Relaxed structures: Ru3CuAl4

One point defect at a time was put into Ru3CuAl4: Ru vacancy (site 1 of 3); Ru vacancy (site 3 of 3); O interstitial. The perfect cell has 32 atoms. Its lattice was held, and the atoms relaxed.

Ru3CuAl4 (P4/mmm), relaxed in PBEsol:
{"group": "P4/mmm", "cell": {"a": 4.183, "c": 5.986}, "sites": [["Al", "4i", 0, 0.5, 0.2578], ["Cu", "1a", 0, 0, 0], ["Ru", "1b", 0, 0, 0.5], ["Ru", "1c", 0.5, 0.5, 0], ["Ru", "1d", 0.5, 0.5, 0.5]]}

Ru3CuAl4 (P4/mmm), relaxed in r2SCAN+D3(BJ)-ATM:
{"group": "P4/mmm", "cell": {"a": 4.181, "c": 5.977}, "sites": [["Al", "4i", 0, 0.5, 0.2584], ["Cu", "1a", 0, 0, 0], ["Ru", "1b", 0, 0, 0.5], ["Ru", "1c", 0.5, 0.5, 0], ["Ru", "1d", 0.5, 0.5, 0.5]]}

A neutral Ru vacancy (site 1 of 3) in Ru3CuAl4 (P4/mmm), 32-atom cell, relaxed in r2SCAN:
{"group": "I4/mmm", "cell": {"a": 8.385, "c": 11.988}, "sites": [["Al", "16n", 0, 0.2494, 0.1299], ["Al", "16n", 0, 0.2515, 0.3712], ["Cu", "8h", 0.2447, 0.2447, 0], ["Ru", "2a", 0, 0, 0], ["Ru", "4c", 0, 0.5, 0], ["Ru", "4d", 0, 0.5, 0.25], ["Ru", "4e", 0, 0, 0.2543], ["Ru", "8f", 0.25, 0.25, 0.25]]}

A neutral Ru vacancy (site 1 of 3) in Ru3CuAl4 (P4/mmm), 32-atom cell, relaxed in PBEsol:
{"group": "I4/mmm", "cell": {"a": 8.366, "c": 11.973}, "sites": [["Al", "16n", 0, 0.2495, 0.3704], ["Al", "16n", 0, 0.2506, 0.1278], ["Cu", "8h", 0.2444, 0.2444, 0.5], ["Ru", "2b", 0, 0, 0.5], ["Ru", "4c", 0, 0.5, 0], ["Ru", "4d", 0, 0.5, 0.25], ["Ru", "4e", 0, 0, 0.2461], ["Ru", "8f", 0.25, 0.25, 0.25]]}

A neutral Ru vacancy (site 1 of 3) in Ru3CuAl4 (P4/mmm), 32-atom cell, relaxed in r2SCAN+D3(BJ)-ATM:
{"group": "I4/mmm", "cell": {"a": 8.362, "c": 11.955}, "sites": [["Al", "16n", 0, 0.2495, 0.1298], ["Al", "16n", 0, 0.2511, 0.3716], ["Cu", "8h", 0.2448, 0.2448, 0], ["Ru", "2a", 0, 0, 0], ["Ru", "4c", 0, 0.5, 0], ["Ru", "4d", 0, 0.5, 0.25], ["Ru", "4e", 0, 0, 0.2543], ["Ru", "8f", 0.25, 0.25, 0.25]]}

A neutral Ru vacancy (site 3 of 3) in Ru3CuAl4 (P4/mmm), 32-atom cell, relaxed in r2SCAN:
{"group": "I4/mmm", "cell": {"a": 8.385, "c": 11.988}, "sites": [["Al", "16n", 0, 0.2493, 0.1207], ["Al", "16n", 0, 0.2523, 0.3801], ["Cu", "4d", 0, 0.5, 0.25], ["Cu", "4e", 0, 0, 0.2576], ["Ru", "2b", 0, 0, 0.5], ["Ru", "4c", 0, 0.5, 0], ["Ru", "8f", 0.25, 0.25, 0.25], ["Ru", "8h", 0.2473, 0.2473, 0]]}

A neutral Ru vacancy (site 3 of 3) in Ru3CuAl4 (P4/mmm), 32-atom cell, relaxed in PBEsol:
{"group": "I4/mmm", "cell": {"a": 8.366, "c": 11.973}, "sites": [["Al", "16n", 0, 0.2481, 0.1204], ["Al", "16n", 0, 0.2524, 0.3796], ["Cu", "4d", 0, 0.5, 0.25], ["Cu", "4e", 0, 0, 0.2577], ["Ru", "2b", 0, 0, 0.5], ["Ru", "4c", 0, 0.5, 0], ["Ru", "8f", 0.25, 0.25, 0.25], ["Ru", "8h", 0.2479, 0.2479, 0]]}

A neutral Ru vacancy (site 3 of 3) in Ru3CuAl4 (P4/mmm), 32-atom cell, relaxed in r2SCAN+D3(BJ)-ATM:
{"group": "I4/mmm", "cell": {"a": 8.362, "c": 11.955}, "sites": [["Al", "16n", 0, 0.249, 0.1207], ["Al", "16n", 0, 0.2524, 0.3799], ["Cu", "4d", 0, 0.5, 0.25], ["Cu", "4e", 0, 0, 0.2575], ["Ru", "2b", 0, 0, 0.5], ["Ru", "4c", 0, 0.5, 0], ["Ru", "8f", 0.25, 0.25, 0.25], ["Ru", "8h", 0.2473, 0.2473, 0]]}

A neutral O interstitial in Ru3CuAl4 (P4/mmm), 32-atom cell, relaxed in r2SCAN:
{"group": "Imm2", "cell": {"a": 8.385, "b": 11.988, "c": 8.385}, "sites": [["Al", "4d", 0, 0.1272, 0.2466], ["Al", "4d", 0, 0.1342, 0.7465], ["Al", "4d", 0, 0.3557, 0.2477], ["Al", "4d", 0, 0.3698, 0.7465], ["Al", "8e", 0.2478, 0.1304, 0.4972], ["Al", "8e", 0.2494, 0.1297, 0.9987], ["Cu", "2a", 0, 0, 0.4974], ["Cu", "2a", 0, 0, 0.9969], ["Cu", "2b", 0, 0.5, 0.5159], ["Cu", "2b", 0, 0.5, 0.9703], ["O", "2b", 0, 0.5, 0.2162], ["Ru", "4c", 0.2268, 0, 0.7533], ["Ru", "4c", 0.2477, 0, 0.2493], ["Ru", "4d", 0, 0.2509, 0.9959], ["Ru", "4d", 0, 0.2517, 0.4973], ["Ru", "8e", 0.2491, 0.2503, 0.7473]]}

A neutral O interstitial in Ru3CuAl4 (P4/mmm), 32-atom cell, relaxed in PBEsol:
{"group": "Imm2", "cell": {"a": 8.366, "b": 11.973, "c": 8.366}, "sites": [["Al", "4d", 0, 0.1266, 0.2462], ["Al", "4d", 0, 0.1318, 0.7475], ["Al", "4d", 0, 0.3564, 0.2494], ["Al", "4d", 0, 0.3693, 0.7446], ["Al", "8e", 0.2489, 0.1289, 0.4987], ["Al", "8e", 0.2497, 0.3704, 0.4996], ["Cu", "2a", 0, 0, 0.498], ["Cu", "2a", 0, 0, 0.9973], ["Cu", "2b", 0, 0.5, 0.513], ["Cu", "2b", 0, 0.5, 0.9638], ["O", "2b", 0, 0.5, 0.2027], ["Ru", "4c", 0.2302, 0, 0.7573], ["Ru", "4c", 0.248, 0, 0.2494], ["Ru", "4d", 0, 0.2495, 0.4977], ["Ru", "4d", 0, 0.2506, 0.9958], ["Ru", "8e", 0.2491, 0.2504, 0.7481]]}

A neutral O interstitial in Ru3CuAl4 (P4/mmm), 32-atom cell, relaxed in r2SCAN+D3(BJ)-ATM:
{"group": "Imm2", "cell": {"a": 8.362, "b": 11.955, "c": 8.362}, "sites": [["Al", "4d", 0, 0.1271, 0.2465], ["Al", "4d", 0, 0.1338, 0.7466], ["Al", "4d", 0, 0.3555, 0.2478], ["Al", "4d", 0, 0.37, 0.7463], ["Al", "8e", 0.248, 0.1301, 0.4974], ["Al", "8e", 0.2495, 0.1296, 0.9988], ["Cu", "2a", 0, 0, 0.4974], ["Cu", "2a", 0, 0, 0.9969], ["Cu", "2b", 0, 0.5, 0.515], ["Cu", "2b", 0, 0.5, 0.9702], ["O", "2b", 0, 0.5, 0.2157], ["Ru", "4c", 0.2274, 0, 0.7535], ["Ru", "4c", 0.2478, 0, 0.2492], ["Ru", "4d", 0, 0.2509, 0.9958], ["Ru", "4d", 0, 0.2514, 0.4974], ["Ru", "8e", 0.2491, 0.2503, 0.7474]]}
